Crystal record: NaCd2GaSe4 (I-4)

This crystal was modelled from LiCd2GaSe4 (I-4) by replacing Li by Na.

Structure relaxed by r2SCAN in our DFT code. Also run on that structure: the hybrid HSE06 (our DFT code). Relaxed separately: PBEsol (our DFT code) and the machine-learned potential PET-OMat-S.

Computing times, on virtual CPUs of a shared AMD EPYC server
Method | k-points | One run
r2SCAN (our DFT code) | 7×7×7 | 2.4 min on 1 CPU
PBEsol (our DFT code) | 7×7×7 | 73 s on 1 CPU
r2SCAN+rVV10 (VASP) | 7×7×7 | not given
HLE17 (VASP) | 7×7×7 | not given
HSE06 (our DFT code) | 4×4×4 | 78 s on 2 CPUs
DD-r2SCANH (our DFT code) | 4×4×4 | 67 s on 4 CPUs
PET-OMat-S | n/a | under 1 s on 1 CPU
One run is the wall time to compute the 8-atom cell from scratch, at fixed geometry with those k-points, plus any analysis of its bands, orbitals and charges, which differs between methods. One run of DD-r2SCANH (our DFT code) leaves out the run for its permittivity.

Property | Method and value
Band gap (eV) | r2SCAN gives 1.47, HSE06 gives 1.94, PBEsol gives 0.95
Formation energy (eV/atom) | r2SCAN gives −0.852, PBEsol gives −0.659, PET-OMat-S gives −0.710
Volume per atom (Å³) | r2SCAN gives 27.86, PBEsol gives 27.41, PET-OMat-S gives 28.95
Mean static permittivity | r2SCAN gives 9.1
Bulk modulus (GPa) | PBEsol gives 44, PET-OMat-S gives 38
Harmonic-mean electron mass (m_e) | r2SCAN gives 0.154, PBEsol gives 0.117
Harmonic-mean hole mass (m_e) | r2SCAN gives 0.44, PBEsol gives 0.33
Mean electronic permittivity | r2SCAN gives 5.74
Shear modulus (GPa) | PBEsol gives 12, PET-OMat-S gives 13
Debye temperature from elasticity (K) | PBEsol gives 176, PET-OMat-S gives 184

In r2SCAN the gap is direct; the valence edge is mainly Se p.

At 0 K, r2SCAN finds no imaginary vibration at the zone centre.

The crystal is tetragonal (I-4). Its primitive cell in extended XYZ format, in Å:
8
Lattice="-3.0017 3.0017 6.1834 3.0017 -3.0017 6.1834 3.0017 3.0017 -6.1834" pbc="T T T"
Na 0 0 0
Ga 0 3.002 3.092
Se -1.344 1.566 4.507
Se 1.566 1.344 7.859
Se 4.346 1.436 -1.676
Se 1.436 1.657 1.676
Cd 0 0 6.183
Cd 3.002 0 3.092

Na has 4 Se at 2.76 Å; Cd has 4 Se at 2.66 to 2.68 Å; Ga has 4 Se at 2.42 Å.